Relaxed structures: WZrS2Te2

In WZrS2Te2, every W atom was replaced by V, Nb or Sn. Each began in the structure of WZrS2Te2, and the atoms and the lattice relaxed within its symmetry.

VZrS2Te2 (P-6m2), held on the lattice of WZrS2Te2, spin-polarized, relaxed in rVV10 (VASP):
{"group": "P-6m2", "cell": {"a": 3.381, "c": 14.215}, "sites": [["S", "2g", 0, 0, 0.1025], ["Te", "2i", "2/3", "1/3", 0.3402], ["V", "1e", "2/3", "1/3", 0], ["Zr", "1b", 0, 0, 0.5]]}
